Tetragonal MoNiAu2 from first principles

MoNiAu2 was modelled from MoNiCu2 (P4mm) by replacing Cu by Au.

How was it computed?
We optimised the atoms and lattice with plane-wave PBEsol in our DFT code, keeping the symmetry. For comparison we relaxed it with the machine-learned potential PET-OMat-S.

Computing times, on virtual CPUs of a shared AMD EPYC server
Method | k-points | One run
PBEsol (our DFT code) | 14×14×5 | 38 s on 1 CPU
r2SCAN (our DFT code) | 14×14×5 | 63 s on 1 CPU
MS-B86bl (VASP) | 14×14×5 | not given
HSE06 (our DFT code) | 11×11×4 | 53 s on 4 CPUs
PET-OMat-S | n/a | under 1 s on 1 CPU
One run is the wall time to compute the 4-atom cell from scratch, at fixed geometry with those k-points, plus any analysis of its bands, orbitals and charges, which differs between methods.

The properties listed below are for a state with no moment on Ni. The plasma energy is the unscreened one, from the bands' slopes on the Fermi surface, which was sampled on a fine grid of its own, and not on the k-mesh. It is not the plasmon's energy, which is shifted by transitions between bands. Among metals that have been measured, Drude fits to optical data mostly come within 10% of such values for simple and noble metals. They are up to about 40% lower for transition metals and their compounds, and lower still for strongly correlated ones. The mean over directions is a root mean square. Spin-orbit coupling can matter with Au: in tests on metals with 5d elements, it lowered the plasma energy by 5% typically and 17% at most. The product ρλ of resistivity and mean free path follows from the Fermi surface alone, which was sampled on a fine grid of its own, and not on the k-mesh. It assumes one mean free path λ for all electrons, and gives neither ρ nor λ by itself. The smaller it is, the less resistivity a thin film's or wire's surfaces add. As a guide to real films it is rough: among metals that have been measured, fits to resistivity against thickness match it for some, and are larger for most, at times tenfold. The mean over directions is a harmonic one, and can be far from the value in any one direction: here the values in the basal plane and along c differ by a factor of up to 1.6. Spin-orbit coupling can matter with Au: in tests on W and Pt, it raised ρλ by 10 to 25%.

Where are the atoms?
The crystal is tetragonal, P4mm (No. 99), with a = 2.752 Å, c = 7.820 Å. Its sites are Ni 1b (1/2, 1/2, 0.228); Au 1a (0, 0, 0.465), 1b (1/2, 1/2, 0.751); Mo 1a (0, 0, 0.018).

What does the calculation predict?
Formation energy (eV/atom): PBEsol gives 0.041, PET-OMat-S gives 0.058
Volume per atom (Å³): PBEsol gives 14.81, PET-OMat-S gives 15.48
Drude plasma energy (mean over directions), in eV: PBEsol gives 5.21
Resistivity times mean free path, ρλ (mean over directions), in 10⁻¹⁶ Ω m²: PBEsol gives 9.22

It has no band gap in PBEsol, and the states at the Fermi level are mainly Mo d and Ni d. It has none in HSE06 either. The force field EAM has no result, as it relaxes the crystal to another structure.

What is known of its stability?
At 0 K, PBEsol finds an imaginary vibration in a supercell of 576 atoms, which may only come from too few k-points. In PBEsol it is unstable against its elements.